Relaxed structures from a DFT study of interstitial Ti in GeO2 (P3121)

They can include metastable forms and reference structures, such as a clean host or a free molecule. Learned potentials proposed many of the starting structures, and made any amorphous part.

A periodic cell (Ge24O48Ti, charge +4), relaxed in r2SCAN:
73
Lattice="-4.9875 -8.6387 0 -9.9751 0 0 0 0 -11.3487" pbc="T T T"
Ge -3.931 -6.319 -11.34
Ge -8.407 -6.095 -11.295
O -1.847 -0.355 -10.976
O -4.339 -4.702 -10.844
O -8.899 -4.499 -10.814
O -6.349 -0.327 -10.841
Ti -10.855 -7.384 -10.394
O -14.226 -7.432 -10.012
O -8.857 -7.35 -9.983
O -11.208 -2.899 -10.008
O -6.316 -2.925 -9.904
Ge -10.014 -4.056 -9.506
Ge -2.75 -0.117 -9.502
Ge -5.291 -4.257 -9.403
O -10.872 -5.62 -9.154
O -6.397 -5.57 -8.944
O -3.85 -1.339 -8.93
Ge -13.56 -8.105 -8.57
O -8.803 -1.168 -8.629
O -11.779 -7.751 -8.493
O -6.68 -8.278 -8.171
O -4.173 -4.003 -8.068
O -9.168 -3.882 -7.988
Ge -6.251 -6.683 -7.6
Ge -10.958 -6.416 -7.523
Ge -3.556 -2.43 -7.543
Ge -8.515 -2.382 -7.342
O -4.415 -7.043 -7.231
O -1.852 -2.615 -7.136
O -9.384 -6.908 -6.991
O -6.816 -2.634 -7.037
O -11.991 -5.802 -6.278
O -6.886 -6.101 -6.089
O -4.323 -1.737 -6.114
O -9.376 -1.716 -5.967
Ge -3.624 -6.228 -5.7
Ge -1.125 -1.944 -5.663
Ge -5.993 -1.953 -5.62
Ge -8.563 -6.267 -5.519
O -4.407 -4.734 -5.306
O -6.722 -0.37 -5.28
O -1.814 -0.375 -5.251
O -9.269 -4.711 -5.128
O -13.748 -7.342 -4.372
O -11.338 -2.99 -4.26
O -8.814 -7.343 -4.152
O -6.29 -2.976 -4.219
Ge -7.724 -0.052 -3.858
Ge -5.293 -4.359 -3.799
Ge -2.812 -0.124 -3.822
Ge -10.224 -4.227 -3.712
O -6.362 -5.7 -3.377
O -3.862 -1.429 -3.305
O -8.775 -1.324 -3.284
O -11.341 -5.516 -3.174
O -11.692 -8.262 -2.454
O -6.773 -8.403 -2.416
O -4.201 -4.098 -2.435
O -9.178 -3.946 -2.324
Ge -6.104 -6.835 -2.067
Ge -3.557 -2.527 -1.954
Ge -11.244 -6.681 -1.911
Ge -8.55 -2.352 -1.867
O -4.429 -6.984 -1.526
O -1.864 -2.72 -1.482
O -6.866 -2.57 -1.411
O -9.812 -6.878 -0.806
O -6.819 -6.13 -0.577
O -4.29 -1.882 -0.472
O -9.381 -1.646 -0.477
O -12.097 -6.391 -0.269
Ge -1.108 -1.886 -0.127
Ge -5.974 -2.016 -0.018

A periodic cell (Ge24O48Ti, charge +2), relaxed in r2SCAN:
73
Lattice="-4.9875 -8.6387 0 -9.9751 0 0 0 0 -11.3487" pbc="T T T"
Ge -6.075 -1.993 -11.326
O -6.733 -0.366 -10.876
O -1.765 -0.232 -10.895
O -4.267 -4.693 -10.805
Ti -10.422 -7.162 -10.71
O -8.689 -3.886 -10.66
O -14.016 -7.437 -10.024
O -11.213 -2.777 -9.958
O -8.905 -7.529 -9.927
O -6.195 -2.87 -9.812
Ge -12.857 -8.635 -9.51
Ge -5.243 -4.285 -9.373
Ge -9.965 -3.896 -9.446
Ge -2.718 -0.095 -9.425
O -10.78 -5.521 -9.292
O -6.343 -5.602 -8.971
O -3.685 -1.477 -8.955
O -8.685 -1.32 -8.764
O -11.458 -7.821 -8.733
O -6.761 -8.279 -8.023
O -4.164 -4.029 -7.993
O -9.299 -3.831 -7.823
Ge -10.941 -6.44 -7.709
Ge -6.114 -6.701 -7.609
Ge -3.488 -2.471 -7.51
O -4.396 -6.924 -7.257
Ge -8.474 -2.358 -7.329
O -9.359 -6.816 -7.084
O -6.802 -2.728 -6.997
O -1.817 -2.691 -7.002
O -11.925 -5.913 -6.37
O -6.855 -6.061 -6.137
O -4.301 -1.698 -6.14
O -9.357 -1.615 -5.996
Ge -3.614 -6.248 -5.831
Ge -8.518 -6.273 -5.612
Ge -5.942 -2.007 -5.616
Ge -11.031 -2.032 -5.547
O -6.764 -0.466 -5.323
O -4.171 -4.71 -5.195
O -1.69 -0.47 -5.059
O -9.093 -4.724 -4.979
O -13.832 -7.399 -4.508
O -8.832 -7.41 -4.297
O -11.26 -3.154 -4.189
O -6.182 -3.01 -4.199
Ge -7.997 -0.233 -4.082
Ge -5.201 -4.418 -3.787
Ge -2.821 -0.105 -3.762
Ge -10.198 -4.436 -3.641
O -8.883 -1.648 -3.466
O -6.323 -5.725 -3.442
O -3.857 -1.449 -3.304
O -11.223 -5.815 -3.235
O -12.193 -8.503 -2.53
O -6.947 -8.271 -2.295
O -4.212 -4.087 -2.349
O -9.267 -4.032 -2.109
Ge -11.38 -7.065 -2.022
Ge -6.323 -6.667 -1.946
Ge -3.62 -2.488 -1.894
Ge -8.597 -2.327 -1.864
O -4.654 -6.918 -1.437
O -6.945 -2.639 -1.367
O -1.925 -2.629 -1.41
O -9.988 -7.677 -1.113
O -7.152 -5.71 -0.726
O -9.455 -1.444 -0.608
O -12.094 -6.345 -0.485
O -4.405 -1.808 -0.461
Ge -8.854 -5.3 -0.422
Ge -1.137 -1.778 -0.083
Ge -3.86 -6.294 -0.022

A periodic cell (Ge24O48Ti), relaxed in r2SCAN:
73
Lattice="-4.9875 -8.6387 0 -9.9751 0 0 0 0 -11.3487" pbc="T T T"
Ge -4.168 -6.257 -11.212
O -9.756 -5.122 -10.918
O -6.643 -0.379 -10.791
O -1.778 -0.305 -10.843
Ti -11.579 -4.658 -10.307
O -3.233 -3.891 -10.285
O -10.708 -2.929 -10.198
Ge -8.729 -3.52 -10.142
O -5.997 -3.129 -10.125
O -13.927 -7.544 -9.969
O -8.885 -7.469 -9.9
Ge -4.885 -4.424 -9.607
Ge -2.766 -0.065 -9.38
Ge -7.732 -0.035 -9.437
O -6.196 -5.606 -9.071
O -8.629 -1.473 -8.946
O -3.738 -1.442 -8.916
O -11.576 -5.576 -8.795
O -8.954 -3.998 -8.335
O -11.763 -8.263 -8.01
O -6.748 -8.226 -8.024
O -4.402 -4.024 -7.901
Ge -6.121 -6.613 -7.641
Ge -11.191 -6.685 -7.487
Ge -8.517 -2.528 -7.491
Ge -3.648 -2.496 -7.496
O -9.489 -6.868 -7.109
O -4.461 -6.871 -7.092
O -1.951 -2.73 -7.061
O -6.847 -2.586 -6.968
O -6.967 -5.967 -6.215
O -9.426 -1.796 -6.178
O -4.383 -1.665 -6.11
O -11.959 -6.043 -6.032
Ge -8.625 -6.247 -5.704
Ge -3.7 -6.194 -5.662
Ge -11.096 -2.022 -5.679
Ge -6.048 -1.881 -5.574
O -1.716 -0.426 -5.219
O -9.286 -4.722 -5.111
O -4.253 -4.632 -5.072
O -6.647 -0.286 -5.103
O -8.823 -7.368 -4.35
O -13.926 -7.32 -4.321
O -11.301 -3.021 -4.233
O -6.298 -2.947 -4.184
Ge -2.831 -0.097 -3.901
Ge -12.837 -8.608 -3.848
Ge -10.27 -4.34 -3.688
Ge -5.305 -4.311 -3.691
O -8.766 -1.429 -3.501
O -3.807 -1.478 -3.41
O -6.402 -5.637 -3.31
O -11.388 -5.58 -3.11
O -6.924 -8.346 -2.422
O -12.091 -8.223 -2.296
O -9.235 -3.908 -2.314
O -4.331 -3.977 -2.238
Ge -6.306 -6.768 -1.956
Ge -8.54 -2.311 -1.993
Ge -3.597 -2.4 -1.917
Ge -11.381 -6.719 -1.761
O -9.736 -7.22 -1.38
O -4.661 -7.029 -1.406
O -1.931 -2.665 -1.379
O -6.885 -2.532 -1.447
O -9.419 -1.375 -0.764
O -7.219 -6.097 -0.591
O -4.377 -1.541 -0.596
O -12.272 -5.998 -0.354
Ge -1.044 -1.743 -0.146
Ge -8.828 -6.54 -0.035
Ge -6.005 -1.904 -0.037

A periodic cell (Ge24O48Ti, charge +1, atomic moments summing to 0.8 μB), relaxed in r2SCAN:
73
Lattice="-4.9875 -8.6387 0 -9.9751 0 0 0 0 -11.3487" pbc="T T T"
Ge -4.187 -6.275 -11.227
O -9.624 -4.94 -10.908
O -1.782 -0.282 -10.86
O -6.631 -0.4 -10.817
Ti -11.615 -4.675 -10.327
O -3.266 -3.944 -10.242
O -6.135 -3.193 -10.169
O -10.755 -2.897 -10.131
O -13.939 -7.579 -9.986
Ge -8.899 -3.396 -9.994
O -8.862 -7.385 -9.916
Ge -4.951 -4.412 -9.574
Ge -7.723 -0.052 -9.477
Ge -2.79 -0.028 -9.402
O -6.191 -5.645 -9.072
O -8.565 -1.566 -8.987
O -3.766 -1.411 -8.951
O -11.497 -5.623 -8.852
O -8.944 -3.983 -8.275
O -11.799 -8.293 -8.023
O -6.749 -8.248 -8.042
O -4.464 -3.955 -7.898
Ge -6.12 -6.646 -7.629
Ge -11.196 -6.722 -7.5
Ge -3.663 -2.443 -7.509
Ge -8.482 -2.51 -7.409
O -9.498 -6.923 -7.12
O -4.454 -6.875 -7.093
O -1.965 -2.702 -7.089
O -6.819 -2.575 -6.928
O -6.984 -5.98 -6.23
O -9.447 -1.74 -6.182
O -11.961 -6.032 -6.071
O -4.367 -1.615 -6.105
Ge -8.639 -6.278 -5.72
Ge -3.694 -6.191 -5.663
Ge -11.125 -2.002 -5.693
Ge -6.013 -1.861 -5.53
O -9.305 -4.733 -5.174
O -1.729 -0.409 -5.216
O -4.257 -4.624 -5.099
O -6.66 -0.28 -5.088
O -8.839 -7.367 -4.34
O -13.904 -7.293 -4.299
O -11.304 -3.017 -4.257
O -6.283 -2.94 -4.157
Ge -2.841 -0.093 -3.892
Ge -12.824 -8.582 -3.814
Ge -10.286 -4.361 -3.747
Ge -5.296 -4.327 -3.704
O -8.806 -1.371 -3.455
O -3.81 -1.483 -3.399
O -6.382 -5.663 -3.334
O -11.404 -5.589 -3.147
O -6.932 -8.357 -2.407
O -9.236 -3.94 -2.38
O -12.023 -8.227 -2.28
O -4.311 -4.009 -2.251
Ge -6.274 -6.785 -1.977
Ge -8.543 -2.357 -2.03
Ge -3.595 -2.428 -1.926
Ge -11.346 -6.696 -1.774
O -9.689 -7.097 -1.351
O -4.64 -7.099 -1.409
O -6.908 -2.598 -1.442
O -1.935 -2.7 -1.343
O -7.134 -6.056 -0.597
O -9.36 -1.576 -0.639
O -4.374 -1.607 -0.577
O -12.236 -5.996 -0.349
Ge -6.017 -1.934 -0.063
Ge -1.07 -1.732 -0.143
Ge -8.75 -6.423 -0.029

A periodic cell (Ge24O48Ti, charge +3, atomic moments summing to 0.9 μB), relaxed in r2SCAN:
73
Lattice="-4.9875 -8.6387 0 -9.9751 0 0 0 0 -11.3487" pbc="T T T"
Ge -3.89 -6.323 -11.31
Ge -6.07 -2.016 -11.325
O -6.778 -0.4 -10.891
O -1.768 -0.309 -10.905
O -4.337 -4.716 -10.815
O -9.001 -4.337 -10.842
Ti -10.558 -7.297 -10.383
O -14.049 -7.48 -9.981
O -8.844 -7.465 -9.941
O -11.23 -2.9 -9.928
O -6.27 -2.94 -9.854
Ge -7.941 -0.096 -9.51
Ge -5.275 -4.314 -9.354
Ge -10.071 -4.109 -9.45
Ge -2.729 -0.081 -9.444
O -10.947 -5.644 -9.136
O -6.334 -5.654 -8.957
O -3.703 -1.475 -8.986
O -8.771 -1.45 -8.866
O -11.558 -7.981 -8.598
O -6.734 -8.32 -8.047
O -9.178 -3.983 -7.951
O -4.179 -4.032 -8.003
Ge -6.126 -6.741 -7.581
Ge -11.053 -6.586 -7.565
Ge -3.503 -2.467 -7.538
Ge -8.491 -2.452 -7.414
O -4.433 -6.977 -7.126
O -6.794 -2.65 -7.062
O -9.448 -6.98 -7.014
O -1.832 -2.73 -7.03
O -6.927 -6.057 -6.161
O -11.968 -5.947 -6.243
O -4.305 -1.707 -6.153
O -9.333 -1.711 -6.064
Ge -3.667 -6.246 -5.724
Ge -5.966 -1.955 -5.655
Ge -11.032 -1.949 -5.651
Ge -8.57 -6.316 -5.622
O -6.698 -0.381 -5.294
O -4.204 -4.665 -5.191
O -1.739 -0.392 -5.212
O -9.206 -4.743 -5.091
O -13.745 -7.33 -4.324
O -8.793 -7.347 -4.202
O -6.243 -2.954 -4.229
O -11.172 -2.929 -4.162
Ge -7.75 -0.069 -3.921
Ge -10.259 -4.35 -3.763
Ge -5.233 -4.33 -3.799
Ge -2.783 -0.103 -3.824
O -6.301 -5.695 -3.468
O -8.744 -1.436 -3.366
O -3.804 -1.442 -3.33
O -11.415 -5.542 -3.202
O -11.764 -8.329 -2.464
O -6.787 -8.348 -2.404
O -4.288 -4.024 -2.331
O -9.168 -4.051 -2.238
Ge -6.152 -6.754 -2.074
Ge -11.356 -6.728 -1.932
Ge -3.616 -2.453 -1.897
Ge -8.569 -2.295 -1.861
O -4.521 -6.963 -1.462
O -1.948 -2.704 -1.369
O -6.969 -2.736 -1.318
O -9.753 -6.702 -1.094
Ge -8.672 -5.305 -0.881
O -7.045 -5.866 -0.804
O -4.448 -1.673 -0.527
O -9.452 -1.596 -0.527
O -12.104 -6.337 -0.341
Ge -1.158 -1.873 -0.026

A periodic cell (Ge24O48Ti, charge +4), relaxed in r2SCAN:
73
Lattice="-4.9875 -8.6387 0 -9.9751 0 0 0 0 -11.3487" pbc="T T T"
Ge -6.304 -1.972 -11.29
Ge -3.845 -5.995 -11.232
O -9.348 -4.706 -10.981
O -1.901 -0.289 -10.92
O -6.9 -0.22 -10.872
O -4.432 -4.409 -10.809
O -8.944 -7.322 -9.972
O -11.317 -2.93 -9.984
O -13.987 -7.156 -9.899
O -6.508 -2.851 -9.804
Ge -7.832 -8.614 -9.458
Ge -10.213 -4.209 -9.503
Ge -12.923 -8.389 -9.271
Ge -5.395 -4.156 -9.321
O -6.332 -5.602 -8.985
O -11.245 -5.513 -8.919
O -3.852 -1.316 -8.928
O -8.837 -1.192 -8.94
O -9.057 -3.88 -8.192
O -6.741 -8.266 -8.116
O -11.672 -8.131 -8.091
O -4.387 -3.867 -7.921
Ge -6.002 -6.742 -7.674
Ge -8.505 -2.318 -7.605
Ge -11.017 -6.575 -7.547
Ge -3.583 -2.346 -7.524
O -4.316 -6.978 -7.179
O -1.9 -2.729 -7.167
O -6.814 -2.238 -7.097
O -9.365 -6.951 -7.045
O -6.718 -6.116 -6.17
O -11.869 -6.031 -6.097
O -9.333 -1.819 -6.126
O -4.284 -1.628 -6.037
Ge -8.403 -6.21 -5.784
Ge -11.012 -2.164 -5.751
Ge -13.577 -6.251 -5.724
Ge -5.973 -1.825 -5.619
O -1.648 -0.576 -5.256
O -8.988 -4.664 -5.22
O -4.19 -4.698 -5.164
O -6.387 -0.246 -4.679
O -11.287 -3.233 -4.354
O -13.838 -7.376 -4.341
O -8.562 -7.395 -4.347
O -6.311 -2.951 -4.32
Ge -10.129 -4.463 -3.89
Ge -5.275 -4.295 -3.838
Ge -2.458 -0.117 -3.819
Ge -7.971 -0.091 -3.731
O -10.744 -6.143 -3.609
O -6.328 -5.621 -3.362
Ti -10.186 -7.777 -3.332
O -8.9 -1.486 -3.322
O -3.931 -0.893 -3.083
O -6.469 -8.307 -2.456
O -9.343 -4.109 -2.359
O -4.33 -3.795 -2.425
O -11.831 -8.325 -2.308
Ge -6.102 -6.654 -1.958
Ge -8.763 -2.527 -1.862
Ge -3.792 -2.251 -1.823
O -4.459 -6.743 -1.353
O -7.07 -2.618 -1.373
O -2.1 -2.45 -1.448
O -9.753 -7.261 -1.276
Ge -11.437 -7.564 -0.72
O -7.112 -6.036 -0.66
O -9.524 -1.681 -0.53
O -4.698 -1.517 -0.491
O -12.077 -6.014 -0.3
Ge -8.703 -6.284 -0.024
Ge -1.23 -1.847 -0.019

A periodic cell (Ge24O48Ti, charge +3, atomic moments summing to 0.8 μB), relaxed in r2SCAN:
73
Lattice="-4.9875 -8.6387 0 -9.9751 0 0 0 0 -11.3487" pbc="T T T"
Ge -8.606 -6.218 -11.285
Ge -3.631 -6.173 -11.254
Ge -1.338 -1.887 -11.272
Ge -6.114 -1.947 -11.24
O -4.395 -4.652 -10.885
O -9.241 -4.626 -10.887
O -7.069 -0.42 -10.907
O -2.014 -0.326 -10.857
O -13.812 -7.241 -9.868
O -8.9 -7.227 -9.866
O -11.319 -2.95 -9.885
O -6.384 -2.992 -9.887
Ge -10.236 -4.275 -9.465
Ge -7.887 -8.583 -9.376
Ge -5.325 -4.338 -9.398
Ge -12.821 -8.567 -9.291
O -11.276 -5.615 -8.977
O -6.382 -5.651 -8.939
O -3.92 -1.312 -8.921
O -8.852 -1.262 -8.822
O -11.6 -8.267 -8.085
O -9.224 -3.951 -8.053
O -4.242 -3.984 -8.057
O -6.78 -8.289 -8.035
Ge -10.999 -6.668 -7.597
Ge -6.146 -6.725 -7.55
Ge -3.586 -2.417 -7.585
Ge -8.639 -2.404 -7.482
O -4.431 -6.939 -7.163
O -9.357 -6.969 -7.057
O -1.899 -2.601 -7.133
O -6.937 -2.632 -7.043
O -11.867 -6.039 -6.178
O -6.877 -6.026 -6.097
O -4.357 -1.81 -6.098
O -9.405 -1.776 -6.009
Ge -3.598 -6.194 -5.813
Ge -6.04 -1.96 -5.706
Ge -1.169 -1.923 -5.678
Ge -8.566 -6.256 -5.649
O -9.233 -4.678 -5.206
O -4.218 -4.645 -5.226
O -6.571 -0.366 -5.158
O -1.781 -0.353 -5.183
O -13.784 -7.245 -4.378
O -11.404 -3.012 -4.303
O -8.773 -7.261 -4.206
O -6.299 -3.066 -4.238
Ge -12.653 -8.471 -3.927
Ge -10.356 -4.349 -3.882
Ge -5.158 -4.443 -3.77
Ge -2.785 -0.004 -3.777
O -11.361 -5.671 -3.304
O -3.877 -1.302 -3.277
O -6.214 -5.721 -3.195
O -8.616 -1.158 -3.105
Ge -7.878 -2.929 -2.888
O -9.291 -3.922 -2.499
O -6.709 -8.373 -2.373
O -11.905 -8.115 -2.31
O -4.341 -3.933 -2.307
Ge -3.659 -2.359 -1.889
Ge -6.11 -6.832 -1.809
Ge -11.078 -6.578 -1.827
O -9.439 -6.923 -1.348
O -2.032 -2.672 -1.335
O -7.223 -2.216 -1.299
O -4.413 -7.211 -1.215
Ti -8.381 -0.579 -1.198
O -6.92 -6.048 -0.46
O -4.523 -1.64 -0.499
O -9.691 -1.415 -0.461
O -11.956 -5.937 -0.441

A periodic cell (Ge24O48Ti, charge +3, atomic moments summing to 0.8 μB), relaxed in r2SCAN:
73
Lattice="-4.9875 -8.6387 0 -9.9751 0 0 0 0 -11.3487" pbc="T T T"
Ge -13.396 -6.38 -11.172
Ge -8.686 -6.263 -11.196
O -6.777 -0.404 -10.871
O -1.718 -0.436 -10.916
O -4.298 -4.79 -10.833
O -9.261 -4.693 -10.765
O -8.817 -7.455 -9.954
O -11.35 -3.059 -9.962
O -6.293 -3.037 -9.975
O -13.739 -7.405 -9.814
Ge -2.714 -0.121 -9.495
Ge -10.325 -4.357 -9.371
Ge -5.276 -4.32 -9.356
Ge -7.737 -0.156 -9.4
O -11.323 -5.75 -8.959
O -6.292 -5.708 -8.994
O -8.799 -1.492 -9.006
O -3.77 -1.438 -9.004
O -6.73 -8.343 -8.086
O -11.702 -8.43 -8.012
O -9.264 -4.073 -7.986
O -4.207 -4.02 -8.014
Ge -11.139 -6.825 -7.561
Ge -6.099 -6.782 -7.588
Ge -8.564 -2.508 -7.581
Ge -3.562 -2.437 -7.567
O -9.453 -7.084 -7.081
O -4.442 -7.03 -7.065
O -1.89 -2.758 -7.113
O -6.864 -2.674 -7.15
O -6.936 -6.044 -6.196
O -9.337 -1.767 -6.172
O -4.385 -1.709 -6.17
O -11.909 -6.112 -6.144
Ge -8.637 -6.224 -5.809
Ge -11.015 -2.027 -5.759
Ge -6.098 -1.878 -5.772
Ge -13.58 -6.368 -5.665
O -1.745 -0.442 -5.367
O -4.2 -4.752 -5.227
O -9.278 -4.71 -5.217
O -6.704 -0.34 -5.183
O -6.314 -2.961 -4.367
O -8.631 -7.234 -4.265
O -11.257 -2.948 -4.26
O -13.799 -7.372 -4.234
Ge -2.813 -0.223 -4.027
Ge -5.239 -4.246 -3.945
Ge -10.278 -4.329 -3.807
Ge -7.756 -0.065 -3.781
O -3.878 -1.459 -3.396
O -11.337 -5.632 -3.271
O -8.733 -1.445 -3.298
O -6.221 -5.438 -3.015
O -6.982 -8.194 -2.568
Ti -7.676 -6.561 -2.523
O -9.07 -4.135 -2.495
O -11.734 -8.305 -2.363
O -4.289 -3.942 -2.402
Ge -11.155 -6.722 -1.904
Ge -8.534 -2.524 -1.921
Ge -3.575 -2.355 -1.894
O -9.398 -6.838 -1.454
O -1.911 -2.65 -1.457
O -6.857 -2.761 -1.393
O -4.389 -6.633 -1.283
Ge -5.426 -5.166 -1.215
O -7.138 -6.061 -0.749
O -9.368 -1.886 -0.508
O -4.42 -1.696 -0.506
O -11.741 -6.098 -0.356
Ge -11.048 -2.013 -0.011
Ge -6.095 -1.943 -0.002

A periodic cell (Ge24O48Ti, charge +2), relaxed in r2SCAN:
73
Lattice="-4.9875 -8.6387 0 -9.9751 0 0 0 0 -11.3487" pbc="T T T"
Ge -6.128 -2.038 -11.275
Ge -8.662 -6.196 -11.229
Ge -1.076 -1.812 -11.132
O -4.295 -4.718 -10.876
O -6.819 -0.476 -10.904
O -9.304 -4.624 -10.798
O -1.847 -0.285 -10.756
O -13.835 -7.38 -10.015
O -8.95 -7.309 -9.895
O -6.341 -3.072 -9.871
O -11.335 -2.962 -9.849
Ge -7.793 -0.051 -9.492
Ge -7.882 -8.609 -9.366
Ge -5.285 -4.419 -9.443
Ge -10.287 -4.301 -9.368
O -8.833 -1.376 -8.952
O -6.313 -5.744 -8.917
O -11.347 -5.634 -8.93
O -3.918 -1.339 -8.94
O -11.737 -8.327 -8.108
O -4.223 -4.063 -8.076
O -6.85 -8.321 -7.963
O -9.247 -3.981 -7.978
Ge -3.576 -2.492 -7.652
Ge -11.076 -6.774 -7.616
Ge -6.094 -6.797 -7.52
Ge -8.625 -2.4 -7.52
O -1.882 -2.634 -7.21
O -4.414 -7.123 -7.09
O -9.386 -6.965 -7.147
O -6.951 -2.671 -7.012
O -11.855 -6.169 -6.136
O -6.873 -6.103 -6.083
O -4.304 -1.933 -6.128
O -9.446 -1.74 -6.094
Ge -13.525 -6.492 -5.698
Ge -8.585 -6.293 -5.735
Ge -5.997 -1.961 -5.734
Ge -1.189 -1.957 -5.744
O -4.227 -4.93 -5.21
O -6.445 -0.35 -5.216
O -1.783 -0.407 -5.161
O -9.12 -4.708 -5.137
O -11.477 -3.16 -4.46
O -13.685 -7.535 -4.272
O -8.856 -7.304 -4.305
O -6.128 -3.066 -4.272
Ge -10.394 -4.44 -3.944
Ge -7.805 -8.61 -3.802
Ge -4.995 -4.391 -3.769
Ge -7.448 -0.043 -3.799
O -8.146 -1.62 -3.365
O -11.359 -5.739 -3.301
O -3.812 -1.296 -3.215
O -6.431 -5.215 -3.01
Ti -7.581 -3.294 -2.845
O -9.394 -3.724 -2.604
O -6.757 -8.092 -2.457
O -3.977 -3.965 -2.417
Ge -10.154 -1.646 -2.42
O -11.561 -8.32 -2.327
Ge -11.053 -6.709 -1.842
Ge -6.211 -6.567 -1.784
Ge -3.584 -2.347 -1.815
O -4.497 -6.808 -1.49
O -9.352 -6.757 -1.415
O -6.845 -2.906 -1.313
O -1.892 -2.45 -1.307
O -9.558 -1.534 -0.67
O -11.925 -6.059 -0.464
O -4.462 -1.745 -0.427
O -6.966 -5.975 -0.324
Ge -3.64 -6.273 -0.024

A periodic cell (Ge24O48Ti, charge +1, atomic moments summing to 0.9 μB), relaxed in r2SCAN:
73
Lattice="-4.9875 -8.6387 0 -9.9751 0 0 0 0 -11.3487" pbc="T T T"
Ge -8.559 -6.257 -11.296
Ge -6.139 -1.899 -11.278
O -4.392 -4.575 -11
O -9.161 -4.647 -10.895
O -6.773 -0.302 -10.889
O -1.851 -0.304 -10.854
O -13.827 -7.107 -10.013
O -11.259 -2.902 -9.987
O -8.834 -7.285 -9.885
O -6.283 -2.888 -9.811
Ge -12.791 -8.435 -9.556
Ge -5.264 -4.301 -9.484
Ge -10.186 -4.208 -9.525
Ge -7.794 -8.63 -9.4
O -6.308 -5.622 -8.972
O -11.27 -5.477 -8.986
O -8.877 -1.089 -9.008
O -3.811 -1.339 -8.87
O -11.753 -8.055 -8.189
O -4.107 -4.076 -8.171
O -9.105 -3.822 -8.177
O -6.76 -8.247 -8.02
Ge -8.536 -2.231 -7.734
Ge -6.07 -6.688 -7.584
Ge -11.036 -6.543 -7.615
Ge -3.519 -2.533 -7.57
O -1.8 -2.695 -7.174
O -4.4 -6.997 -7.101
O -9.336 -6.624 -7.142
O -6.976 -2.283 -6.915
Ge -5.579 -0.725 -6.398
O -11.864 -6.058 -6.129
O -6.821 -5.97 -6.146
O -4.322 -2.04 -6.092
O -9.391 -1.838 -6.148
Ge -13.556 -6.306 -5.697
Ge -8.491 -6.179 -5.657
Ge -11.121 -1.993 -5.702
O -4.193 -4.76 -5.164
O -1.725 -0.424 -5.177
O -9.016 -4.575 -5.037
Ti -7.696 -2.491 -5
O -6.787 -0.732 -4.861
O -8.77 -7.359 -4.369
O -13.775 -7.372 -4.289
O -11.304 -3.06 -4.305
O -6.439 -3.352 -4.088
Ge -5.214 -4.521 -3.751
Ge -2.768 -0.057 -3.789
Ge -10.252 -4.347 -3.747
Ge -12.715 -8.571 -3.602
O -11.196 -5.768 -3.35
O -6.228 -5.902 -3.328
O -8.662 -1.474 -3.303
O -3.873 -1.336 -3.307
O -4.22 -4.025 -2.377
O -6.765 -8.408 -2.347
O -9.355 -3.972 -2.272
O -11.757 -8.228 -2.191
Ge -6.107 -6.849 -1.859
Ge -3.692 -2.409 -1.912
Ge -11.06 -6.648 -1.815
Ge -8.657 -2.44 -1.772
O -4.396 -6.989 -1.443
O -9.398 -6.933 -1.352
O -2.01 -2.61 -1.421
O -7.008 -2.688 -1.251
O -6.887 -6.091 -0.467
O -11.935 -5.836 -0.519
O -4.493 -1.696 -0.504
O -9.523 -1.547 -0.541
Ge -3.654 -6.104 -0.104
Ge -1.219 -1.848 -0.048

A periodic cell (Ge24O48Ti, charge +1, atomic moments summing to 0.9 μB), relaxed in r2SCAN:
73
Lattice="-4.9875 -8.6387 0 -9.9751 0 0 0 0 -11.3487" pbc="T T T"
Ge -6.083 -1.998 -11.258
Ge -8.617 -6.131 -11.239
Ge -1.056 -1.791 -11.222
O -4.272 -4.681 -10.865
O -6.783 -0.434 -10.888
O -9.227 -4.558 -10.774
O -1.805 -0.256 -10.789
O -13.789 -7.323 -9.991
O -8.905 -7.26 -9.916
O -11.282 -2.894 -9.877
O -6.269 -2.985 -9.808
Ge -7.758 -0.009 -9.484
Ge -7.836 -8.569 -9.408
Ge -5.247 -4.364 -9.426
Ge -10.247 -4.226 -9.373
O -3.889 -1.282 -8.962
O -6.283 -5.682 -8.898
O -11.298 -5.57 -8.943
O -8.802 -1.314 -8.921
O -11.695 -8.268 -8.11
O -4.165 -4.011 -8.074
O -6.826 -8.267 -7.99
O -9.229 -3.915 -7.963
Ge -3.547 -2.423 -7.664
Ge -11.049 -6.709 -7.623
Ge -6.088 -6.748 -7.509
Ge -8.602 -2.34 -7.493
O -1.845 -2.533 -7.249
O -4.41 -7.08 -7.073
O -9.365 -6.903 -7.141
O -6.928 -2.606 -6.993
O -11.846 -6.107 -6.158
O -6.875 -6.056 -6.078
O -4.28 -1.859 -6.148
O -9.435 -1.687 -6.071
Ge -13.503 -6.441 -5.691
Ge -8.586 -6.25 -5.703
Ge -5.964 -1.908 -5.71
Ge -1.186 -1.901 -5.743
O -4.211 -4.881 -5.226
O -6.433 -0.303 -5.189
O -1.801 -0.348 -5.183
O -9.134 -4.671 -5.123
O -11.538 -3.154 -4.543
O -13.655 -7.471 -4.262
O -8.854 -7.291 -4.301
O -6.093 -3.03 -4.281
Ge -10.412 -4.357 -3.928
Ge -7.793 -8.592 -3.783
Ge -4.989 -4.37 -3.776
Ge -7.441 -0.002 -3.764
O -11.37 -5.692 -3.327
O -8.201 -1.512 -3.29
O -3.811 -1.282 -3.22
O -6.372 -5.284 -3.06
Ti -7.513 -3.29 -2.801
O -9.5 -3.585 -2.619
Ge -10.057 -1.602 -2.526
O -6.841 -8.055 -2.39
O -3.986 -3.944 -2.414
O -11.513 -8.248 -2.321
Ge -11.034 -6.626 -1.858
Ge -6.181 -6.558 -1.785
Ge -3.583 -2.327 -1.809
O -4.47 -6.815 -1.465
O -9.333 -6.648 -1.425
O -1.913 -2.501 -1.3
O -6.737 -2.931 -1.239
O -9.527 -1.497 -0.718
O -11.907 -5.999 -0.465
O -4.417 -1.682 -0.408
O -6.914 -5.947 -0.315
Ge -3.616 -6.235 -0.017
